Trigonal HgCu3S3Te from first principles

HgCu3S3Te was derived from HgZn3S3Te (P3m1; itself made from ZnS by substitution) by replacing Zn by Mg, then replacing Mg by Cu.

Method
VASP relaxed the cell in PBEsol, with PBE PAW potentials (S, Cu, Te, Hg), a 500 eV cutoff, Gaussian smearing of 0.1 eV. That geometry also served for the hybrid HSE06 (VASP). A copy was also relaxed with the machine-learned potential MACE-MPA-0.

Computing times, on virtual CPUs of a shared Intel Xeon server
Method | k-points | One run
PBEsol (VASP) | 10×10×3 | 4.6 min on 1 CPU
HSE06 (VASP) | 10×10×4 | 39 min on 16 CPUs
MACE-MPA-0 | n/a | under 1 s on 1 CPU
One run is the wall time to compute the 8-atom cell from scratch, at fixed geometry with those k-points, plus any analysis of its bands, orbitals and charges, which differs between methods. HSE06 (VASP) takes its exact exchange from every second k-point along each axis.

The formation energy's elemental references include the S8 molecule. HSE06 tends to make a metal's bands too wide and its moments too large, so a GGA is often nearer to measurement. The density of states is a broadened average over interpolated bands, and can be 20% or more from the value at the Fermi level itself.

Properties
Property | PBEsol | HSE06 | MACE-MPA-0
Formation energy (eV/atom) | −0.114 | n/a | −0.107
Volume per atom (Å³) | 20.28 | n/a | 21.64
Bulk modulus (GPa) | n/a | n/a | 59
Density of states at E_F (states/eV per atom) | 0.58 | 0.44 | n/a

It has no band gap in PBEsol, and the states at the Fermi level are mainly Cu d and S p. It has none in HSE06 either.

Stability
At 0 K, PBEsol in the program GPAW finds no imaginary vibration at the zone centre.

Structure
The crystal is trigonal (P3m1). Its primitive cell in JSON:
{"lattice_angstrom": [[3.7674, 0.0, 0.0], [-1.8837, 3.2626, 0.0], [0.0, 0.0, 13.2005]], "species": ["S", "S", "S", "Cu", "Cu", "Cu", "Te", "Hg"], "fractional": [[0.6667, 0.3333, 0.4249], [0.3333, 0.6667, 0.7103], [0.6667, 0.3333, 0.93], [0.3333, 0.6667, 0.9729], [0.6667, 0.3333, 0.2625], [0.6667, 0.3333, 0.7578], [0.3333, 0.6667, 0.1658], [0.3333, 0.6667, 0.5258]]}